Relaxed structures from a DFT study of La on Ca's site in CaF2 (Fm-3m)

They can include metastable forms and reference structures, such as a clean host or a free molecule. Learned potentials proposed many of the starting structures, and made any amorphous part.

A periodic cell (Ca19F40La, charge +1), relaxed in r2SCAN:
60
Lattice="-2.7192 5.4383 8.1575 8.1575 5.4383 2.7192 -8.1575 5.4383 -2.7192" pbc="T T T"
F -4.103 4.082 -1.35
F -6.785 6.817 -1.343
F -4.101 6.796 -1.349
La 0.002 0.002 0
Ca -2.759 2.775 0.005
Ca 0.001 5.439 0.001
Ca -2.757 8.104 0.006
Ca -5.412 5.439 0.057
F -4.078 4.088 1.379
F -1.358 4.079 1.372
F 1.372 4.079 1.359
F -6.803 6.805 1.351
F -4.078 6.79 1.379
F -1.358 6.801 1.371
F 1.372 6.801 1.36
F -4.07 9.51 1.354
F -1.376 9.502 1.37
F 1.37 9.5 1.378
Ca -2.708 5.439 2.741
Ca 2.742 5.439 2.71
Ca -5.438 8.158 2.72
Ca -2.775 10.876 2.746
Ca 0.007 2.774 2.759
Ca 0.007 8.104 2.759
F -1.349 4.082 4.105
F 1.379 4.089 4.079
F -4.072 6.806 4.087
F -1.349 6.795 4.105
F 1.379 6.79 4.08
F 4.09 6.806 4.073
F 6.783 6.819 4.09
F -9.499 9.5 4.071
F -6.805 9.51 4.085
F -4.097 9.527 4.078
F -1.368 9.521 4.055
F 1.354 9.51 4.072
F -4.097 12.229 4.079
F -1.369 12.234 4.054
Ca 0.057 5.439 5.415
Ca -2.723 8.212 5.4
Ca 2.721 8.158 5.439
Ca -5.458 10.876 5.449
Ca -0.009 10.878 5.418
Ca -2.723 13.543 5.4
F -4.089 6.816 6.782
F -1.343 6.817 6.787
F 1.351 6.806 6.805
F -4.088 9.516 6.8
F -1.359 9.517 6.787
F 1.361 9.526 6.78
F 4.086 9.51 6.807
F -4.089 12.238 6.799
F -1.359 12.238 6.788
F 1.361 12.229 6.779
Ca 2.695 10.878 8.101
Ca 0.039 8.211 8.154
Ca 0.041 13.542 8.152
F 1.387 9.52 9.508
F 4.07 9.5 9.5
F 1.385 12.234 9.508

A periodic cell (Ca19F40La, charge -1, atomic moments summing to 0.9 μB), relaxed in r2SCAN:
60
Lattice="-2.7192 5.4383 8.1575 8.1575 5.4383 2.7192 -8.1575 5.4383 -2.7192" pbc="T T T"
F -6.758 6.806 -1.347
F -4.078 6.797 -1.347
Ca -2.745 2.758 0.021
Ca -5.403 5.458 0.036
Ca -2.716 8.104 0.042
F -4.087 4.091 1.374
F -1.378 4.078 1.356
F 1.321 4.074 1.358
F 3.992 4.091 1.38
F -1.402 6.734 1.404
F 1.39 6.742 1.392
F -6.798 6.806 1.353
F -4.086 6.79 1.392
F 4.071 6.792 1.375
F -4.109 9.523 1.382
F -1.501 9.525 1.466
F 1.508 9.515 1.454
Ca 0.008 8.168 2.638
Ca -0.01 2.71 2.702
Ca 2.727 5.428 2.73
Ca -5.448 8.181 2.716
Ca -2.72 5.423 2.811
Ca -2.754 10.913 2.776
F -1.314 4.051 4.025
F -4.112 6.851 4.041
F -1.308 6.852 4.03
F -9.186 9.436 3.995
F 1.356 4.08 4.06
F 1.371 6.815 4.056
F 4.068 6.807 4.093
F 6.761 6.804 4.088
F -6.697 9.526 4.074
F -4.04 9.521 4.098
F -1.35 9.524 4.09
F 1.361 9.523 4.086
F -4.081 12.262 4.104
F -1.365 12.25 4.089
Ca 0.008 5.471 5.386
Ca -2.702 8.115 5.441
Ca 2.704 8.151 5.439
Ca -5.431 10.872 5.433
Ca -0.011 10.869 5.423
Ca -2.718 13.686 5.53
F 4.027 9.491 6.749
F 1.384 6.807 6.799
F -4.199 6.901 6.799
F -1.223 6.897 6.795
F -6.765 9.527 6.804
F -4.062 9.52 6.801
F -1.359 9.524 6.804
F 1.351 9.529 6.793
F -4.116 12.186 6.781
F -1.327 12.182 6.772
F 1.355 12.24 6.776
La -2.704 16.16 7.992
Ca -2.727 10.917 8.149
Ca 2.722 10.91 8.111
Ca 0.027 8.198 8.178
Ca 0.007 13.541 8.178
F 3.754 9.432 9.442

A periodic cell (Ca19F40La, charge -3), relaxed in r2SCAN:
60
Lattice="-2.7192 5.4383 8.1575 8.1575 5.4383 2.7192 -8.1575 5.4383 -2.7192" pbc="T T T"
F -6.664 7.004 -1.405
Ca -2.804 2.684 -0.03
Ca -5.606 5.44 -0.039
Ca 0.007 5.439 0.032
Ca -2.8 8.195 -0.027
La -0.215 10.877 0.203
F -4.097 4.099 1.347
F -4.097 6.779 1.347
F 1.491 9.313 1.314
F 1.367 4.12 1.372
F -1.36 4.168 1.351
F -1.36 6.708 1.352
F 1.367 6.758 1.373
F -4.17 9.432 1.442
F -1.46 1.782 1.461
F -6.698 6.887 1.461
F -1.453 9.1 1.455
Ca -2.525 10.876 2.517
Ca -2.721 5.439 2.68
Ca 0.066 2.678 2.768
Ca 2.857 5.439 2.751
Ca -5.403 8.15 2.793
Ca 0.064 8.198 2.764
F -9.494 9.46 4.016
F -1.353 4.093 4.064
F 1.368 4.099 4.119
F -4.05 6.788 4.076
F -1.352 6.786 4.064
F 1.367 6.779 4.117
F -1.389 9.449 4.146
F -6.795 9.526 4.073
F -4.083 9.527 4.108
F -4.083 12.229 4.108
F -1.39 12.304 4.148
F 3.988 6.884 4.163
F 1.459 9.428 4.177
Ca 0.021 10.877 5.274
Ca -0.011 5.439 5.42
Ca -2.711 8.2 5.41
Ca -2.711 13.556 5.411
Ca 2.754 8.166 5.512
Ca -5.422 10.878 5.455
F -1.337 6.856 6.733
F -4.085 7.017 6.676
F 1.362 6.791 6.792
F -6.799 9.535 6.755
F -1.351 9.55 6.783
F 1.385 9.543 6.802
F 4.107 9.528 6.795
F -4.07 9.561 6.805
F -6.798 12.223 6.755
F -4.069 12.194 6.805
F -1.351 12.206 6.783
F 1.386 12.212 6.804
Ca 0.001 8.202 8.072
Ca 0.003 13.554 8.073
Ca 2.74 10.878 8.352
F 4.071 9.3 9.395
F 1.256 9.445 9.44
F 1.254 12.309 9.44

A periodic cell (Ca19F40La, charge -3, atomic moments summing to 0.8 μB), relaxed in r2SCAN:
60
Lattice="-2.7192 5.4383 8.1575 8.1575 5.4383 2.7192 -8.1575 5.4383 -2.7192" pbc="T T T"
F -6.709 6.948 -1.384
Ca -2.813 2.7 0.017
Ca -5.546 5.439 -0.03
Ca -0.026 5.439 0.019
Ca -2.813 8.177 0.016
F 1.448 9.368 1.335
F -1.408 1.705 1.45
F -4.131 4.11 1.351
F 1.355 4.117 1.375
F -1.392 4.154 1.357
F -1.393 6.723 1.357
F -4.131 6.767 1.352
F 1.355 6.761 1.375
F -6.755 6.851 1.423
F -1.406 9.172 1.448
F -4.184 9.43 1.452
Ca -2.593 10.876 2.518
Ca 0.06 2.717 2.746
Ca 2.864 5.439 2.745
La 7.933 5.438 2.72
Ca 0.06 8.162 2.746
Ca -2.753 5.439 2.76
Ca -5.47 8.162 2.776
F -1.322 4.045 4.008
F -4.122 6.845 4.023
F -1.32 6.831 4.007
F 1.347 4.107 4.117
F 1.347 6.771 4.117
F -9.451 9.37 4.05
F -6.81 9.529 4.087
F -4.082 9.536 4.078
F -1.372 9.482 4.12
F 1.404 9.464 4.142
F -4.082 12.218 4.078
F -1.373 12.272 4.121
F 3.974 6.886 4.173
Ca -0.114 5.439 5.441
Ca -2.713 8.156 5.377
Ca -5.422 10.877 5.442
Ca -0.007 10.877 5.368
Ca -2.713 13.597 5.379
Ca 2.687 8.153 5.496
F -4.149 7.15 6.714
F 4.037 9.471 6.742
F 1.348 6.786 6.807
F -1.293 6.946 6.77
F -6.811 9.539 6.778
F 1.349 9.541 6.801
F -4.082 9.589 6.797
F -1.367 9.557 6.795
F -6.811 12.215 6.778
F -4.082 12.165 6.798
F -1.367 12.197 6.794
F 1.349 12.213 6.801
Ca 0.005 8.208 8.118
Ca 0.004 13.546 8.118
Ca 2.84 10.877 8.364
F 4.006 9.167 9.431
F 1.265 9.452 9.461
F 1.265 12.303 9.46

A periodic cell (Ca19F40La, charge -2, atomic moments summing to 0.4 μB), relaxed in r2SCAN:
60
Lattice="-2.7192 5.4383 8.1575 8.1575 5.4383 2.7192 -8.1575 5.4383 -2.7192" pbc="T T T"
F -6.729 6.817 -1.348
F -4.062 6.791 -1.347
Ca -2.748 2.785 0.05
Ca -5.401 5.462 0.033
Ca -2.724 8.086 0.066
F -4.099 4.1 1.38
F -1.37 4.085 1.357
F 1.32 4.085 1.356
F 3.979 4.09 1.423
F -1.403 6.727 1.403
F 1.395 6.745 1.389
F -6.796 6.806 1.358
F -4.102 6.796 1.393
F 4.08 6.786 1.4
F -4.116 9.536 1.394
F 1.551 9.5 1.435
F -1.524 9.513 1.456
Ca 0.015 8.201 2.605
Ca 0.004 2.688 2.679
Ca 2.716 5.435 2.742
Ca -5.468 8.208 2.709
Ca -2.733 10.914 2.792
Ca -2.714 5.434 2.899
F -1.275 4.002 3.979
F -4.147 6.911 3.993
F -1.267 6.918 3.979
F -9.132 9.395 4.027
F 1.348 4.086 4.059
F 1.363 6.822 4.052
F 4.063 6.81 4.102
F 6.744 6.817 4.095
F -6.673 9.53 4.096
F -4.023 9.527 4.103
F -1.336 9.536 4.095
F 1.361 9.531 4.081
F -1.347 12.245 4.094
F -4.078 12.258 4.094
Ca -0.093 5.483 5.377
Ca -2.697 8.043 5.448
Ca 2.682 8.139 5.435
Ca -5.4 10.878 5.433
Ca -0.014 10.873 5.439
Ca -2.712 13.761 5.53
F 3.994 9.447 6.709
F 1.39 6.803 6.807
F -1.185 6.935 6.846
F -4.231 6.953 6.847
F -6.746 9.534 6.809
F -4.054 9.532 6.809
F -1.355 9.531 6.814
F 1.358 9.538 6.801
F -4.107 12.197 6.788
F -1.318 12.187 6.788
F 1.371 12.234 6.781
Ca -2.73 10.923 8.143
Ca 2.833 10.921 8.116
Ca 0.054 8.221 8.192
Ca 0.047 13.518 8.189
F 3.711 9.391 9.474
La 5.435 10.726 10.68

A periodic cell (Ca19F40La, charge -2, atomic moments summing to 1.2 μB), relaxed in r2SCAN:
60
Lattice="-2.7192 5.4383 8.1575 8.1575 5.4383 2.7192 -8.1575 5.4383 -2.7192" pbc="T T T"
F -6.772 6.807 -1.343
F -4.063 6.807 -1.347
Ca -2.731 2.716 0.024
Ca -5.397 5.472 0.019
Ca -0.007 5.492 0.014
Ca -2.677 8.189 0.046
F -4.081 4.104 1.343
F 4.035 6.855 1.345
F -1.37 4.095 1.357
F 1.338 4.083 1.375
F 3.973 4.062 1.355
F -1.395 6.734 1.416
F 1.414 6.727 1.418
F -6.787 6.809 1.368
F -4.079 6.809 1.375
F -4.132 9.496 1.437
F 1.481 9.527 1.463
F -1.443 9.436 1.623
Ca 0.03 2.738 2.717
Ca 2.812 5.435 2.744
Ca 0.055 8.134 2.669
Ca -5.455 8.174 2.738
Ca -2.734 10.921 2.715
Ca -2.722 5.441 2.796
F -1.301 4.058 4.012
F -4.105 6.867 4.025
F -1.296 6.859 4.034
F -9.262 9.432 3.977
F 1.369 4.097 4.082
F 1.385 6.803 4.086
F 4.038 6.864 4.139
F -6.731 9.534 4.084
F -4.043 9.541 4.094
F -1.327 9.541 4.143
F 1.377 9.53 4.098
F -1.335 12.242 4.095
F -4.077 12.254 4.094
F 6.806 6.896 4.174
Ca -0.015 5.473 5.404
Ca -2.682 8.155 5.419
Ca -5.422 10.874 5.445
Ca 0.012 10.871 5.443
Ca 2.697 8.175 5.457
Ca -2.688 13.623 5.469
F -4.153 7.039 6.716
F 4.045 9.503 6.687
F 1.377 6.808 6.808
F -1.259 6.889 6.797
F -6.768 9.537 6.801
F -1.35 9.531 6.832
F 1.354 9.533 6.814
F -4.055 9.554 6.809
F -4.098 12.145 6.787
F -1.309 12.172 6.776
F 1.358 12.245 6.799
Ca 0.006 8.175 8.181
Ca 2.758 10.918 8.197
Ca -0.034 13.573 8.178
F 3.788 9.227 9.23
La 5.267 10.711 10.719

A periodic cell (Ca19F40La, atomic moments summing to 0.5 μB), relaxed in r2SCAN:
60
Lattice="-2.7192 5.4383 8.1575 8.1575 5.4383 2.7192 -8.1575 5.4383 -2.7192" pbc="T T T"
F -4.046 4.055 -1.321
F -4.046 6.833 -1.322
F -6.805 6.931 -1.224
Ca -2.717 2.738 0.01
Ca -5.415 5.444 -0.015
Ca -2.717 8.148 0.009
F -4.072 4.088 1.365
F -1.356 4.089 1.364
F 1.366 4.101 1.363
F -6.8 6.802 1.386
F -4.071 6.798 1.365
F -1.356 6.797 1.365
F 1.365 6.788 1.365
F -4.065 9.518 1.354
F -1.353 9.486 1.399
F 1.352 9.39 1.499
Ca -2.72 5.443 2.725
Ca 2.729 5.444 2.71
Ca -5.433 8.148 2.707
Ca -2.737 10.883 2.722
Ca -0.007 2.796 2.786
Ca -0.009 8.091 2.79
F -9.527 9.384 3.959
F -1.374 4.102 4.087
F 1.375 4.102 4.096
F -4.082 6.807 4.077
F -1.375 6.783 4.089
F 1.374 6.785 4.096
F 4.092 6.806 4.074
F 6.805 6.837 4.118
F -6.759 9.481 4.057
F -4.094 9.542 4.06
F -1.361 9.533 4.071
F 1.358 9.523 4.105
F -4.094 12.221 4.059
F -1.359 12.231 4.071
Ca -2.745 8.23 5.391
Ca 2.724 8.177 5.426
La -10.734 10.883 5.445
Ca -5.495 10.882 5.444
Ca -2.744 13.531 5.389
Ca 0.032 5.444 5.495
Ca 0.005 10.881 5.452
F -1.37 6.94 6.679
F -4.076 6.834 6.769
F 1.398 6.845 6.778
F -4.082 9.532 6.793
F -1.359 9.538 6.801
F 1.363 9.527 6.808
F 4.076 9.518 6.797
F -4.081 12.232 6.793
F -1.359 12.226 6.801
F 1.363 12.237 6.807
Ca 2.704 10.882 8.143
Ca 0.026 8.15 8.165
Ca -2.708 10.882 8.156
Ca 0.029 13.614 8.165
F 1.378 9.525 9.521
F 4.083 9.49 9.488
F 1.377 12.238 9.52

A periodic cell (Ca19F40La, charge -1, atomic moments summing to 0.8 μB), relaxed in r2SCAN:
60
Lattice="-2.7192 5.4383 8.1575 8.1575 5.4383 2.7192 -8.1575 5.4383 -2.7192" pbc="T T T"
F -6.707 6.808 -1.289
Ca -2.693 2.703 0.01
Ca -5.351 5.442 0.048
Ca 0.033 5.455 0.043
Ca -2.657 8.215 0.005
La -0.1 10.744 0.125
F -4.03 4.067 1.354
F -1.317 4.144 1.388
F 1.398 4.066 1.393
F 1.43 6.744 1.396
F -6.751 6.788 1.405
F -4.033 6.778 1.389
F -1.361 6.789 1.416
F 1.604 9.454 1.43
F -4.159 9.398 1.479
Ca -2.662 10.858 2.644
Ca -2.684 5.429 2.74
Ca 0.054 8.16 2.705
Ca 0.066 2.752 2.779
Ca 2.833 5.402 2.763
Ca -5.417 8.11 2.786
F 5.705 5.124 3.018
F -1.33 4.061 4.107
F 1.388 4.077 4.124
F -4.051 6.767 4.103
F -1.32 6.772 4.111
F 1.4 6.772 4.099
F 4.063 6.837 4.12
F -9.423 9.445 4.056
F -6.757 9.488 4.108
F -4.037 9.498 4.123
F -1.352 9.46 4.123
F 1.419 9.501 4.112
F -4.038 12.203 4.08
F -1.31 12.199 4.093
F 6.83 7.039 4.174
Ca 0.05 5.428 5.445
Ca 0.023 10.826 5.422
Ca -2.662 13.515 5.406
Ca -2.681 8.149 5.454
Ca 2.75 8.14 5.454
Ca -5.381 10.857 5.458
F -4.063 6.844 6.74
F 4.106 9.496 6.731
F -1.302 6.774 6.811
F 1.401 6.771 6.819
F -6.7 9.506 6.798
F -4.015 9.508 6.836
F -1.323 9.495 6.832
F 1.383 9.484 6.803
F -6.741 12.222 6.81
F -4.04 12.193 6.808
F -1.306 12.185 6.798
F 1.381 12.178 6.813
Ca 0.027 8.133 8.17
Ca 2.728 10.846 8.181
Ca 0.051 13.536 8.167
F 4.102 9.406 9.262
F 1.331 9.468 9.476
F 1.384 12.233 9.513

A periodic cell (Ca19F40La, charge -2, atomic moments summing to 1.2 μB), relaxed in r2SCAN:
60
Lattice="-2.7192 5.4383 8.1575 8.1575 5.4383 2.7192 -8.1575 5.4383 -2.7192" pbc="T T T"
F -4.06 4.066 -1.342
F -6.571 6.866 -1.292
Ca -5.43 5.432 0.032
Ca -2.726 8.151 0.006
Ca -2.653 2.65 0.152
F -4.13 4.13 1.349
F -1.312 4.268 1.313
F -4.058 6.793 1.341
F 1.376 4.095 1.353
F -6.749 6.791 1.401
F -1.352 6.805 1.37
F 1.352 6.802 1.402
F -1.423 9.341 1.437
F -4.113 9.482 1.35
F 1.411 9.464 1.421
Ca -0.141 2.653 2.66
Ca -2.706 5.379 2.714
Ca 2.696 5.396 2.711
Ca -5.423 8.164 2.703
Ca -2.654 11.017 2.661
Ca -0.011 8.15 2.769
La 8.03 5.591 2.861
F 3.853 6.736 4.041
F -4.081 6.794 4.004
F -1.33 4.148 4.146
F 1.343 4.061 4.087
F -1.391 6.8 4.083
F 1.289 6.784 4.111
F -9.478 9.491 4.084
F -6.782 9.51 4.094
F -4.076 9.525 4.057
F -1.351 9.512 4.113
F 1.387 9.474 4.127
F -4.131 12.201 4.169
F -1.293 12.194 4.311
F 5.684 7.891 5.204
Ca 0.017 5.432 5.448
Ca -2.722 8.208 5.413
Ca 0.052 10.858 5.439
Ca -2.695 13.588 5.386
Ca 2.805 8.136 5.456
Ca -5.424 10.851 5.468
F -4.142 6.881 6.581
F -1.306 6.853 6.738
F 1.369 6.791 6.812
F -1.318 9.548 6.786
F 1.389 9.505 6.807
F 4.06 9.549 6.835
F -4.059 9.555 6.774
F -6.726 12.222 6.79
F -4.035 12.248 6.816
F 1.375 12.242 6.811
F -1.318 12.246 6.879
Ca 0.008 8.181 8.148
Ca -2.69 10.886 8.151
Ca 2.696 10.884 8.169
Ca 0.021 13.588 8.19
F 1.344 9.494 9.499
F 4.05 9.471 9.472
F 1.32 12.223 9.502

A periodic cell (Ca19F40La, charge -2, atomic moments summing to 0.4 μB), relaxed in r2SCAN:
60
Lattice="-2.7192 5.4383 8.1575 8.1575 5.4383 2.7192 -8.1575 5.4383 -2.7192" pbc="T T T"
F -4.071 4.073 -1.343
F -6.58 6.853 -1.338
Ca -5.434 5.442 0.02
Ca -2.722 8.137 0.006
Ca -2.676 2.664 0.171
F 1.373 4.075 1.346
F -4.144 4.15 1.343
F -1.312 4.248 1.311
F -4.061 6.798 1.343
F -4.093 9.49 1.349
F -6.757 6.802 1.381
F -1.353 6.786 1.378
F 1.358 6.788 1.399
F -1.399 9.32 1.42
F 1.41 9.45 1.428
Ca -0.159 2.67 2.678
Ca -2.708 5.369 2.717
Ca 2.692 5.389 2.71
Ca -5.42 8.172 2.699
Ca -2.652 11.04 2.66
La 8.038 5.538 2.837
Ca -0.002 8.134 2.772
F 3.864 6.745 4.032
F -4.079 6.801 4.003
F 1.354 4.072 4.092
F -1.319 4.167 4.148
F -1.386 6.803 4.089
F 1.302 6.788 4.116
F -9.459 9.455 4.057
F -6.776 9.511 4.095
F -4.08 9.522 4.061
F -1.345 9.52 4.097
F 1.388 9.476 4.126
F -4.148 12.189 4.184
F -1.29 12.202 4.301
F 5.584 7.979 5.305
Ca -2.721 8.21 5.391
Ca 0.054 10.858 5.441
Ca -2.706 13.595 5.365
Ca 0.022 5.439 5.46
Ca 2.824 8.142 5.463
Ca -5.424 10.838 5.478
F -4.103 6.868 6.587
F 1.369 6.797 6.815
F -1.32 6.856 6.756
F -4.057 9.531 6.787
F -1.32 9.53 6.779
F 1.392 9.511 6.804
F -6.729 12.229 6.792
F -4.033 12.237 6.82
F 1.378 12.246 6.801
F 4.043 9.574 6.851
F -1.314 12.223 6.872
Ca 0.027 8.183 8.141
Ca -2.689 10.883 8.148
Ca 2.697 10.9 8.169
Ca 0.019 13.588 8.184
F 1.35 9.501 9.501
F 4.037 9.454 9.466
F 1.332 12.23 9.506

A periodic cell (Ca19F40La, charge -3, atomic moments summing to 0.8 μB), relaxed in r2SCAN:
60
Lattice="-2.7192 5.4383 8.1575 8.1575 5.4383 2.7192 -8.1575 5.4383 -2.7192" pbc="T T T"
F -4.077 4.077 -1.357
F -6.535 6.857 -1.312
Ca -5.449 5.429 0.02
Ca -2.717 8.159 0.003
Ca -2.63 2.622 0.2
F -4.151 4.156 1.343
F -1.333 4.267 1.325
F -4.056 6.8 1.329
F 4.021 6.793 1.342
F 1.383 4.099 1.363
F -6.734 6.8 1.408
F -1.354 6.789 1.372
F 1.347 6.787 1.407
F -1.407 9.303 1.428
F 1.427 9.429 1.416
F -4.1 9.479 1.361
Ca -0.184 2.627 2.626
Ca -2.617 11.06 2.633
Ca -2.717 5.375 2.716
Ca 2.713 5.394 2.719
Ca -5.413 8.172 2.705
La 8.04 5.564 2.837
Ca -0.008 8.157 2.768
F -4.082 6.797 3.988
F -9.422 9.41 4.009
F 1.373 4.078 4.099
F -1.316 4.184 4.13
F -1.394 6.813 4.071
F 1.292 6.792 4.111
F 3.842 6.751 4.057
F -6.767 9.512 4.095
F -4.084 9.508 4.078
F -1.355 9.512 4.118
F 1.396 9.459 4.144
F -4.156 12.188 4.198
F -1.294 12.216 4.323
Ca -2.704 13.603 5.349
Ca 0.031 5.427 5.441
F 5.532 8.022 5.359
Ca -2.721 8.211 5.421
Ca 0.056 10.863 5.418
Ca 2.835 8.148 5.475
Ca -5.426 10.84 5.479
F -4.132 6.877 6.545
F -1.278 6.848 6.702
F 1.373 6.797 6.811
F -1.309 9.548 6.772
F 1.38 9.511 6.809
F -4.067 9.556 6.782
F -6.707 12.23 6.788
F -4.019 12.242 6.825
F 1.38 12.241 6.808
F 4.024 9.592 6.858
F -1.31 12.203 6.889
Ca -0.01 8.177 8.135
Ca -2.694 10.865 8.157
Ca 2.681 10.891 8.203
Ca 0.015 13.584 8.179
F 4.046 9.436 9.444
F 1.327 9.479 9.491

A periodic cell (Ca19F40La, charge -3), relaxed in r2SCAN:
60
Lattice="-2.7192 5.4383 8.1575 8.1575 5.4383 2.7192 -8.1575 5.4383 -2.7192" pbc="T T T"
F -6.624 6.931 -1.344
Ca -5.477 5.456 -0.009
Ca -2.72 8.202 0.01
Ca -2.703 2.593 0.179
F 1.372 4.098 1.343
F -4.161 4.168 1.311
F -1.295 4.17 1.284
F -4.061 6.803 1.33
F -1.36 6.74 1.381
F -6.738 6.808 1.41
F 1.348 6.782 1.411
F -1.344 9.261 1.42
F 1.41 9.405 1.419
F -4.115 9.469 1.386
Ca -2.574 11.083 2.542
Ca -0.153 2.642 2.707
Ca -2.711 5.336 2.692
Ca 2.733 5.39 2.721
Ca -5.407 8.162 2.72
La 8.021 5.503 2.82
Ca 0.01 8.144 2.791
F -4.061 6.8 4.01
F -9.435 9.37 3.984
F 1.374 4.075 4.108
F -1.304 4.191 4.126
F -1.388 6.808 4.079
F 1.285 6.78 4.128
F 3.814 6.782 4.052
F -6.77 9.514 4.094
F -4.095 9.513 4.079
F -1.342 9.521 4.105
F 1.397 9.465 4.15
F -4.169 12.175 4.188
F -1.275 12.216 4.314
Ca -2.712 13.581 5.304
F 5.495 8.051 5.385
Ca -2.713 8.233 5.36
Ca 0.059 10.858 5.434
Ca 0.017 5.437 5.462
Ca 2.839 8.167 5.484
Ca -5.426 10.842 5.487
F -4.053 6.957 6.61
F -1.338 6.884 6.741
F 1.361 6.805 6.812
F -6.797 9.515 6.795
F -1.322 9.526 6.784
F 1.391 9.527 6.826
F -4.043 9.554 6.783
F -6.734 12.237 6.793
F -4.032 12.23 6.826
F 1.398 12.241 6.822
F 4.023 9.611 6.861
F -1.306 12.187 6.887
Ca 0.031 8.181 8.131
Ca -2.697 10.885 8.16
Ca 0.013 13.588 8.164
Ca 2.721 10.91 8.279
F 4.086 9.381 9.426
F 1.313 9.473 9.486
F 1.288 12.263 9.489

A periodic cell (Ca19F40La, charge -2, atomic moments summing to 0.5 μB), relaxed in r2SCAN:
60
Lattice="-2.7192 5.4383 8.1575 8.1575 5.4383 2.7192 -8.1575 5.4383 -2.7192" pbc="T T T"
F -6.71 6.816 -1.303
Ca -2.695 2.679 0.01
Ca -5.36 5.445 0.044
Ca 0.038 5.453 0.05
Ca -2.609 8.254 0.083
La -0.127 10.723 0.133
F -4.025 4.074 1.343
F -1.318 4.095 1.386
F 1.391 4.061 1.419
F -1.344 6.672 1.404
F 1.438 6.742 1.4
F -6.734 6.796 1.415
F -4.042 6.779 1.396
F 1.639 9.484 1.408
F -4.214 9.436 1.458
Ca -2.612 10.79 2.608
Ca -2.686 5.42 2.734
Ca -0.008 8.195 2.666
Ca 0.057 2.725 2.78
Ca 2.838 5.417 2.758
Ca -5.401 8.118 2.786
F 5.627 5.235 2.895
F -9.417 9.464 4.034
F -1.338 4.055 4.1
F 1.359 4.063 4.129
F -4.06 6.751 4.105
F -1.332 6.758 4.108
F 1.407 6.754 4.114
F 4.058 6.857 4.126
F -6.755 9.494 4.108
F -4.043 9.485 4.132
F 1.443 9.493 4.118
F -4.043 12.203 4.093
F -1.31 12.211 4.109
F 6.828 7.026 4.169
F -1.326 9.471 4.241
Ca 0.049 5.436 5.436
Ca 0.043 10.83 5.418
Ca -2.67 13.506 5.422
Ca -2.668 8.149 5.454
Ca 2.752 8.132 5.455
Ca -5.373 10.86 5.467
F -4.062 6.873 6.716
F 4.102 9.492 6.722
F -1.266 6.801 6.79
F 1.411 6.771 6.824
F -6.677 9.497 6.799
F -4.003 9.509 6.839
F 1.391 9.488 6.806
F -6.75 12.202 6.809
F -4.039 12.181 6.804
F -1.292 12.176 6.789
F 1.388 12.191 6.817
F -1.309 9.501 6.881
Ca 0.036 8.129 8.182
Ca 2.719 10.85 8.212
Ca 0.021 13.549 8.159
F 4.097 9.409 9.248
F 1.314 9.462 9.466
F 1.358 12.256 9.491

A periodic cell (Ca19F40La, charge -2, atomic moments summing to 1.2 μB), relaxed in r2SCAN:
60
Lattice="-2.7192 5.4383 8.1575 8.1575 5.4383 2.7192 -8.1575 5.4383 -2.7192" pbc="T T T"
F -6.694 6.828 -1.296
F -4.022 6.78 -1.334
Ca -2.687 2.695 0.019
Ca -5.372 5.436 0.044
Ca 0.052 5.433 0.022
Ca -2.639 8.224 0.129
La -0.083 10.743 0.116
F -4.023 4.073 1.345
F -1.318 4.098 1.384
F 1.389 4.062 1.405
F -1.307 6.659 1.353
F -6.737 6.805 1.414
F -4.068 6.752 1.381
F 1.425 6.758 1.373
F -4.315 9.479 1.417
F 1.634 9.469 1.406
Ca -2.64 10.74 2.636
Ca 2.78 5.442 2.744
Ca -2.675 5.46 2.731
Ca -0.072 8.217 2.656
Ca 0.043 2.73 2.781
Ca -5.374 8.121 2.785
F 5.721 5.107 3.023
F -9.406 9.449 4.032
F -1.357 4.063 4.1
F 1.318 4.071 4.125
F -4.074 6.732 4.13
F -1.308 6.743 4.136
F 1.382 6.786 4.092
F 4.067 6.841 4.102
F -6.753 9.496 4.11
F 1.435 9.505 4.113
F -4.042 12.195 4.07
F -1.307 12.212 4.103
F 6.836 7.017 4.156
F -4.072 9.509 4.16
F -1.301 9.518 4.252
Ca 0.055 5.433 5.441
Ca -2.668 8.146 5.412
Ca 2.757 8.13 5.431
Ca 0.061 10.849 5.428
Ca -2.673 13.509 5.403
Ca -5.38 10.874 5.473
F -4.057 6.853 6.738
F 4.103 9.49 6.717
F -1.28 6.787 6.813
F 1.408 6.777 6.822
F -6.683 9.502 6.8
F -4.002 9.5 6.833
F 1.399 9.487 6.806
F -4.028 12.189 6.795
F -1.289 12.183 6.788
F 1.398 12.192 6.824
F -1.3 9.49 6.867
Ca 0.05 8.141 8.187
Ca 2.729 10.832 8.203
Ca 0.043 13.545 8.162
F 4.118 9.421 9.261
F 1.326 9.484 9.483
F 1.383 12.241 9.505
